Orthorhombic AlW7 from first principles

This crystal was derived from TiW7 (Cmmm; itself made from W by substitution) by replacing Ti by Al.

Method
The geometry is from r2SCAN (our DFT code, 500 eV cutoff) under symmetry constraints. Single-point runs followed with optB88-vdW (VASP). Values from PBEsol (our DFT code) and the machine-learned potential MACE-MPA-0 follow a separate relaxation.

Computing times, on virtual CPUs of a shared Intel Xeon (Granite Rapids) server
Method | k-points | One run
r2SCAN (our DFT code) | 14×14×2 | 2.9 min on 2 CPUs
r2SCAN (VASP) | 14×14×2 | not given
PBEsol (our DFT code) | 14×14×2 | 1.9 min on 1 CPU
optB88-vdW (VASP) | 14×14×2 | not given
MACE-MPA-0 | n/a | under 1 s on 1 CPU
One run is the wall time to compute the 8-atom cell from scratch, at fixed geometry with those k-points, plus any analysis of its bands, orbitals and charges, which differs between methods.

The density of states is a broadened average over interpolated bands, and can be 20% or more from the value at the Fermi level itself.

Structure
The crystal is orthorhombic (Cmmm). Its primitive cell in fractional coordinates:
a, b, c = 2.743, 2.743, 17.759 Å; α, β, γ = 90°, 90°, 109.36°
Al 0 0 0.5
W 0 0 0.2524
W 0.5 0.5 0.3777
W 0.5 0.5 0.6223
W 0 0 0.7476
W 0.5 0.5 0.8736
W 0 0 0
W 0.5 0.5 0.1264

Properties
Property | r2SCAN | PBEsol | MACE-MPA-0 | optB88-vdW
Formation energy (eV/atom) | 0.002 | 0.007 | 0.001 | n/a
Volume per atom (Å³) | 15.75 | 15.56 | 15.82 | n/a
Bulk modulus (GPa) | n/a | 287 | 316 | n/a
Density of states at E_F (states/eV per atom) | 0.41 | 0.46 | n/a | 0.48
Shear modulus (GPa) | n/a | 134 | 117 | n/a
Debye temperature from elasticity (K) | n/a | 368 | 347 | n/a
Highest phonon at Γ (cm⁻¹) | n/a | 352 | 301 | n/a

It has no band gap in r2SCAN, and the states at the Fermi level are mainly W d. The tight-binding model GFN1-xTB disagrees on the shear modulus, giving 78 GPa.

Stability
At 0 K, PBEsol finds it unstable, with imaginary vibration at the zone centre (down to 59i cm⁻¹).